Relaxed structures: InGaAl2N4

One point defect at a time was put into InGaAl2N4: In-on-Al antisite; In vacancy; Al-on-In antisite. The perfect cell has 32 atoms. Its lattice was held, and the atoms relaxed.

A neutral Al-on-In antisite in InGaAl2N4 (P-42m), 32-atom cell, relaxed in PBEsol:
{"group": "I-42m", "cell": {"a": 9.123, "c": 9.093}, "sites": [["Al", "2a", 0, 0, 0], ["Al", "16j", 0.0012, 0.2472, 0.2473], ["Ga", "8i", 0.2471, 0.2471, 0.0009], ["In", "2b", 0, 0, 0.5], ["In", "4c", 0, 0.5, 0], ["N", "8i", 0.1197, 0.1197, 0.8747], ["N", "8i", 0.1337, 0.1337, 0.3638], ["N", "16j", 0.1311, 0.3662, 0.6391]]}
